Crystal record: Ti4RhAl7 (Pmmm)

This crystal was modelled from Ti4CoAl7 (Pmmm; itself made from TiAl2 by substitution) by replacing Co by Rh.

How was it computed?
VASP relaxed the cell in PBE, with PBE PAW potentials (Al, Ti_sv, Rh_pv), a 450 eV cutoff, Gaussian smearing of 0.1 eV. A copy was also relaxed with the machine-learned potential PET-OMat-S and r2SCAN (VASP).

Computing times, on virtual CPUs of a shared server
Method | k-points | One run
PBE (VASP) | 8×8×3 | 4.1 min on 1 CPU
r2SCAN (VASP) | 8×8×3 | 3.1 min on 16 CPUs
PET-OMat-S | n/a | under 1 s on 1 CPU
One run is the wall time to compute the 12-atom cell from scratch, at fixed geometry with those k-points, plus any analysis of its bands, orbitals and charges, which differs between methods.

The density of states is a broadened average over interpolated bands, and can be 20% or more from the value at the Fermi level itself.

Where are the atoms?
The crystal is orthorhombic (Pmmm). Its primitive cell in extended XYZ format, in Å:
12
Lattice="3.8987 0 0 0 3.9879 0 0 0 12.1073" pbc="T T T"
Al 1.949 0 0
Al 0 1.994 0
Al 1.949 1.994 2.134
Al 1.949 1.994 9.974
Al 1.949 1.994 6.054
Al 0 1.994 7.991
Al 0 1.994 4.117
Ti 1.949 0 4.1
Ti 1.949 0 8.007
Ti 0 0 10.185
Ti 0 0 1.922
Rh 0 0 6.054

What does the calculation predict?
Property | Method and value
Formation energy (eV/atom) | PBE gives −0.485, PET-OMat-S gives −0.490
Volume per atom (Å³) | PBE gives 15.69, PET-OMat-S gives 15.67, r2SCAN gives 15.45
Bulk modulus (GPa) | PET-OMat-S gives 115
Density of states within 0.4 eV of E_F (states/eV per atom) | PBE gives 0.66, r2SCAN gives 0.59

It has no band gap in PBE, and the states at the Fermi level are mainly Ti d.

What is known of its stability?
At 0 K, PET-OMat-S finds no imaginary vibration in a supercell of 48 atoms.